Relaxed structures: AuNiPdSn

Biaxial strain was applied to AuNiPdSn in the (11-20) plane. Positive strain is tensile. The atoms and the rest of the lattice relaxed, so that the only stress is the imposed one.

AuNiPdSn (P3m1), -1% biaxial strain in the (11-20) plane, relaxed in PBEsol (VASP):
{"group": "Cm", "cell": {"a": 6.842, "b": 4.056, "c": 5.08, "beta": 90.0}, "sites": [["Au", "2a", 0.3333, 0, 0.4923], ["Ni", "2a", 0.3336, 0, 0.9984], ["Pd", "2a", 0.1706, 0.5, 0.1942], ["Sn", "2a", 0.4959, 0.5, 0.8152]]}

AuNiPdSn (P3m1), -2% biaxial strain in the (11-20) plane, relaxed in PBEsol (VASP):
{"group": "Cm", "cell": {"a": 6.773, "b": 4.117, "c": 5.029, "beta": 90.0}, "sites": [["Au", "2a", 0.3332, 0, 0.4922], ["Ni", "2a", 0.3339, 0, 0.9979], ["Pd", "2a", 0.1743, 0.5, 0.1948], ["Sn", "2a", 0.492, 0.5, 0.8152]]}

AuNiPdSn (P3m1), -3% biaxial strain in the (11-20) plane, relaxed in PBEsol (VASP):
{"group": "Cm", "cell": {"a": 6.704, "b": 4.177, "c": 4.978, "beta": 90.0}, "sites": [["Au", "2a", 0.333, 0, 0.4921], ["Ni", "2a", 0.3343, 0, 0.9974], ["Pd", "2a", 0.1778, 0.5, 0.1961], ["Sn", "2a", 0.4883, 0.5, 0.8144]]}

AuNiPdSn (P3m1), -3% biaxial strain in the (11-20) plane, other dimensions held, relaxed in PBEsol (VASP):
{"group": "Cm", "cell": {"a": 6.704, "b": 3.99, "c": 4.978, "beta": 90.0}, "sites": [["Au", "2a", 0.3334, 0, 0.4932], ["Ni", "2a", 0.3336, 0, 0.9992], ["Pd", "2a", 0.1713, 0.5, 0.1976], ["Sn", "2a", 0.4951, 0.5, 0.8099]]}
